Relaxed structures: Ba4MgZn3Ge4

In Ba4MgZn3Ge4, every Ba atom was replaced by Ca, Sr or Eu. Each began in the structure of Ba4MgZn3Ge4, and the atoms and the lattice relaxed within its symmetry.

Ba4MgZn3Ge4 (Imm2), relaxed in PBEsol (our DFT code):
{"group": "Imm2", "cell": {"a": 4.456, "b": 19.085, "c": 7.751}, "sites": [["Ba", "4d", 0, 0.126, 0.0056], ["Ba", "4d", 0, 0.3726, 0.993], ["Ge", "2a", 0, 0, 0.3251], ["Ge", "2b", 0, 0.5, 0.3462], ["Ge", "4d", 0, 0.2463, 0.6658], ["Mg", "2a", 0, 0, 0.6678], ["Zn", "2b", 0, 0.5, 0.6668], ["Zn", "4d", 0, 0.2516, 0.3326]]}

Ba4MgZn3Ge4 (Imm2), relaxed in AM05 (SIESTA):
{"group": "Imm2", "cell": {"a": 4.518, "b": 18.918, "c": 7.843}, "sites": [["Ba", "4d", 0, 0.1261, 0.9946], ["Ba", "4d", 0, 0.3727, 0.0068], ["Ge", "2a", 0, 0, 0.6744], ["Ge", "2b", 0, 0.5, 0.6548], ["Ge", "4d", 0, 0.2462, 0.334], ["Mg", "2a", 0, 0, 0.3319], ["Zn", "2b", 0, 0.5, 0.3334], ["Zn", "4d", 0, 0.2517, 0.6672]]}

Sr4MgZn3Ge4 (Imm2), relaxed in AM05 (SIESTA):
{"group": "Imm2", "cell": {"a": 4.45, "b": 17.271, "c": 7.717}, "sites": [["Ge", "2a", 0, 0, 0.3261], ["Ge", "2b", 0, 0.5, 0.3441], ["Ge", "4d", 0, 0.2458, 0.6662], ["Mg", "2a", 0, 0, 0.6683], ["Sr", "4d", 0, 0.1254, 0.0064], ["Sr", "4d", 0, 0.3728, 0.992], ["Zn", "2b", 0, 0.5, 0.6667], ["Zn", "4d", 0, 0.2527, 0.3328]]}

Ca4MgZn3Ge4 (Imm2), held on the lattice of Ba4MgZn3Ge4, relaxed in PBEsol (our DFT code):
{"group": "Imm2", "cell": {"a": 4.456, "b": 19.086, "c": 7.751}, "sites": [["Ca", "4d", 0, 0.1181, 0.01], ["Ca", "4d", 0, 0.3638, 0.9884], ["Ge", "2a", 0, 0, 0.3259], ["Ge", "2b", 0, 0.5, 0.3537], ["Ge", "4d", 0, 0.2474, 0.6622], ["Mg", "2a", 0, 0, 0.6663], ["Zn", "2b", 0, 0.5, 0.6744], ["Zn", "4d", 0, 0.2526, 0.3291]]}
